Relaxed structures: B5PAs3Sb

Biaxial strain was applied to B5PAs3Sb in the (10-10) plane. Positive strain is tensile. Indices refer to the conventional cell of the ordered crystal (R3m). The atoms and the rest of the lattice relaxed, so that the only stress is the imposed one.

B5PAs3Sb (R3m), relaxed in HSE06 (VASP):
{"group": "R3m", "cell": {"a": 3.407, "c": 41.795}, "sites": [["As", "3a", 0, 0, 0.0021], ["As", "3a", 0, 0, 0.603], ["As", "3a", 0, 0, 0.7964], ["B", "3a", 0, 0, 0.0519], ["B", "3a", 0, 0, 0.2535], ["B", "3a", 0, 0, 0.4465], ["B", "3a", 0, 0, 0.6525], ["B", "3a", 0, 0, 0.8451], ["P", "3a", 0, 0, 0.3998], ["Sb", "3a", 0, 0, 0.1992]]}

B5PAs3Sb (R3m), relaxed in PBEsol (VASP):
{"group": "R3m", "cell": {"a": 3.411, "c": 41.844}, "sites": [["As", "3a", 0, 0, 0.0022], ["As", "3a", 0, 0, 0.6031], ["As", "3a", 0, 0, 0.7963], ["B", "3a", 0, 0, 0.052], ["B", "3a", 0, 0, 0.2536], ["B", "3a", 0, 0, 0.4464], ["B", "3a", 0, 0, 0.6526], ["B", "3a", 0, 0, 0.845], ["P", "3a", 0, 0, 0.3998], ["Sb", "3a", 0, 0, 0.1992]]}

B5PAs3Sb (R3m), +1% biaxial strain in the (10-10) plane, relaxed in HSE06 (VASP):
{"group": "Cm", "cell": {"a": 5.885, "b": 3.442, "c": 14.203, "beta": 97.82}, "sites": [["As", "2a", 0.0026, 0, 0.0066], ["As", "2a", 0.1034, 0.5, 0.8091], ["As", "2a", 0.2966, 0.5, 0.3893], ["B", "2a", 0.0518, 0, 0.1555], ["B", "2a", 0.1523, 0.5, 0.9575], ["B", "2a", 0.2532, 0, 0.7604], ["B", "2a", 0.3443, 0.5, 0.5352], ["B", "2a", 0.4461, 0, 0.3394], ["P", "2a", 0.4, 0, 0.1998], ["Sb", "2a", 0.1997, 0, 0.5973]]}

B5PAs3Sb (R3m), +1% biaxial strain in the (10-10) plane, relaxed in PBEsol (VASP):
{"group": "Cm", "cell": {"a": 5.889, "b": 3.446, "c": 14.219, "beta": 97.8}, "sites": [["As", "2a", 0.0027, 0, 0.0067], ["As", "2a", 0.1035, 0.5, 0.8093], ["As", "2a", 0.2966, 0.5, 0.3889], ["B", "2a", 0.0519, 0, 0.1558], ["B", "2a", 0.1523, 0.5, 0.9576], ["B", "2a", 0.2532, 0, 0.7605], ["B", "2a", 0.3442, 0.5, 0.5347], ["B", "2a", 0.4459, 0, 0.339], ["P", "2a", 0.3999, 0, 0.1996], ["Sb", "2a", 0.1998, 0, 0.5976]]}

B5PAs3Sb (R3m), +1% biaxial strain in the (10-10) plane, relaxed in r2SCAN (VASP):
{"group": "Cm", "cell": {"a": 5.908, "b": 3.455, "c": 14.254, "beta": 97.83}, "sites": [["As", "2a", 0.2035, 0, 0.6108], ["As", "2a", 0.3966, 0, 0.1907], ["As", "2a", 0.4974, 0.5, 0.9933], ["B", "2a", 0.054, 0.5, 0.6608], ["B", "2a", 0.1558, 0, 0.4651], ["B", "2a", 0.2467, 0.5, 0.2394], ["B", "2a", 0.3476, 0, 0.0424], ["B", "2a", 0.4481, 0.5, 0.8444], ["P", "2a", 0.1001, 0.5, 0.8001], ["Sb", "2a", 0.3004, 0.5, 0.4028]]}

B5PAs3Sb (R3m), +2% biaxial strain in the (10-10) plane, relaxed in HSE06 (VASP):
{"group": "Cm", "cell": {"a": 5.868, "b": 3.476, "c": 14.337, "beta": 97.61}, "sites": [["As", "2a", 0.0031, 0, 0.0067], ["As", "2a", 0.1038, 0.5, 0.8092], ["As", "2a", 0.2968, 0.5, 0.3894], ["B", "2a", 0.0518, 0, 0.1555], ["B", "2a", 0.1522, 0.5, 0.9574], ["B", "2a", 0.253, 0, 0.7603], ["B", "2a", 0.3435, 0.5, 0.5351], ["B", "2a", 0.4457, 0, 0.3393], ["P", "2a", 0.4, 0, 0.2], ["Sb", "2a", 0.2001, 0, 0.5972]]}

B5PAs3Sb (R3m), +2% biaxial strain in the (10-10) plane, relaxed in PBEsol (VASP):
{"group": "Cm", "cell": {"a": 5.871, "b": 3.48, "c": 14.352, "beta": 97.58}, "sites": [["As", "2a", 0.0032, 0, 0.0069], ["As", "2a", 0.1039, 0.5, 0.8094], ["As", "2a", 0.2968, 0.5, 0.3891], ["B", "2a", 0.0518, 0, 0.1557], ["B", "2a", 0.1522, 0.5, 0.9576], ["B", "2a", 0.253, 0, 0.7604], ["B", "2a", 0.3433, 0.5, 0.5346], ["B", "2a", 0.4455, 0, 0.3389], ["P", "2a", 0.4, 0, 0.1999], ["Sb", "2a", 0.2003, 0, 0.5975]]}

B5PAs3Sb (R3m), +2% biaxial strain in the (10-10) plane, relaxed in r2SCAN (VASP):
{"group": "Cm", "cell": {"a": 5.892, "b": 3.489, "c": 14.389, "beta": 97.63}, "sites": [["As", "2a", 0.0031, 0, 0.0068], ["As", "2a", 0.1038, 0.5, 0.8094], ["As", "2a", 0.2966, 0.5, 0.3893], ["B", "2a", 0.0519, 0, 0.1556], ["B", "2a", 0.1523, 0.5, 0.9575], ["B", "2a", 0.2532, 0, 0.7605], ["B", "2a", 0.3435, 0.5, 0.5348], ["B", "2a", 0.4456, 0, 0.3391], ["P", "2a", 0.4, 0, 0.2001], ["Sb", "2a", 0.2, 0, 0.597]]}

B5PAs3Sb (R3m), +3% biaxial strain in the (10-10) plane, relaxed in HSE06 (VASP):
{"group": "Cm", "cell": {"a": 5.853, "b": 3.51, "c": 14.471, "beta": 97.42}, "sites": [["As", "2a", 0.0035, 0, 0.0068], ["As", "2a", 0.1042, 0.5, 0.8093], ["As", "2a", 0.2969, 0.5, 0.3895], ["B", "2a", 0.0518, 0, 0.1555], ["B", "2a", 0.1521, 0.5, 0.9574], ["B", "2a", 0.2529, 0, 0.7602], ["B", "2a", 0.3428, 0.5, 0.535], ["B", "2a", 0.4452, 0, 0.3392], ["P", "2a", 0.4001, 0, 0.2002], ["Sb", "2a", 0.2005, 0, 0.597]]}

B5PAs3Sb (R3m), +3% biaxial strain in the (10-10) plane, relaxed in PBEsol (VASP):
{"group": "Cm", "cell": {"a": 5.852, "b": 3.514, "c": 14.485, "beta": 97.35}, "sites": [["As", "2a", 0.0037, 0, 0.007], ["As", "2a", 0.1044, 0.5, 0.8095], ["As", "2a", 0.2969, 0.5, 0.3891], ["B", "2a", 0.0518, 0, 0.1557], ["B", "2a", 0.152, 0.5, 0.9576], ["B", "2a", 0.2529, 0, 0.7604], ["B", "2a", 0.3424, 0.5, 0.5344], ["B", "2a", 0.445, 0, 0.3388], ["P", "2a", 0.4001, 0, 0.2001], ["Sb", "2a", 0.2008, 0, 0.5973]]}

B5PAs3Sb (R3m), +3% biaxial strain in the (10-10) plane, relaxed in r2SCAN (VASP):
{"group": "Cm", "cell": {"a": 5.877, "b": 3.523, "c": 14.524, "beta": 97.45}, "sites": [["As", "2a", 0.0035, 0, 0.0069], ["As", "2a", 0.1042, 0.5, 0.8095], ["As", "2a", 0.2967, 0.5, 0.3893], ["B", "2a", 0.052, 0, 0.1556], ["B", "2a", 0.1523, 0.5, 0.9575], ["B", "2a", 0.2531, 0, 0.7605], ["B", "2a", 0.3427, 0.5, 0.5346], ["B", "2a", 0.4452, 0, 0.339], ["P", "2a", 0.4, 0, 0.2003], ["Sb", "2a", 0.2004, 0, 0.5967]]}

B5PAs3Sb (R3m), +3% biaxial strain in the (10-10) plane, other dimensions held, relaxed in HSE06 (VASP):
{"group": "Cm", "cell": {"a": 5.902, "b": 3.51, "c": 14.484, "beta": 97.81}, "sites": [["As", "2a", 0.0031, 0, 0.0067], ["As", "2a", 0.1038, 0.5, 0.8092], ["As", "2a", 0.297, 0.5, 0.3895], ["B", "2a", 0.0518, 0, 0.1555], ["B", "2a", 0.1521, 0.5, 0.9574], ["B", "2a", 0.2528, 0, 0.7602], ["B", "2a", 0.3434, 0.5, 0.5352], ["B", "2a", 0.4457, 0, 0.3393], ["P", "2a", 0.4, 0, 0.2002], ["Sb", "2a", 0.2005, 0, 0.5969]]}

B5PAs3Sb (R3m), +3% biaxial strain in the (10-10) plane, other dimensions held, relaxed in PBEsol (VASP):
{"group": "Cm", "cell": {"a": 5.909, "b": 3.514, "c": 14.501, "beta": 97.81}, "sites": [["As", "2a", 0.0032, 0, 0.0069], ["As", "2a", 0.1038, 0.5, 0.8094], ["As", "2a", 0.297, 0.5, 0.3892], ["B", "2a", 0.0518, 0, 0.1557], ["B", "2a", 0.152, 0.5, 0.9576], ["B", "2a", 0.2527, 0, 0.7604], ["B", "2a", 0.3432, 0.5, 0.5347], ["B", "2a", 0.4456, 0, 0.3389], ["P", "2a", 0.4, 0, 0.2001], ["Sb", "2a", 0.2007, 0, 0.5971]]}

B5PAs3Sb (R3m), +3% biaxial strain in the (10-10) plane, other dimensions held, relaxed in r2SCAN (VASP):
{"group": "Cm", "cell": {"a": 5.925, "b": 3.523, "c": 14.536, "beta": 97.81}, "sites": [["As", "2a", 0.0032, 0, 0.0069], ["As", "2a", 0.1038, 0.5, 0.8094], ["As", "2a", 0.2968, 0.5, 0.3893], ["B", "2a", 0.052, 0, 0.1556], ["B", "2a", 0.1522, 0.5, 0.9575], ["B", "2a", 0.253, 0, 0.7605], ["B", "2a", 0.3433, 0.5, 0.5348], ["B", "2a", 0.4456, 0, 0.339], ["P", "2a", 0.3999, 0, 0.2003], ["Sb", "2a", 0.2003, 0, 0.5966]]}
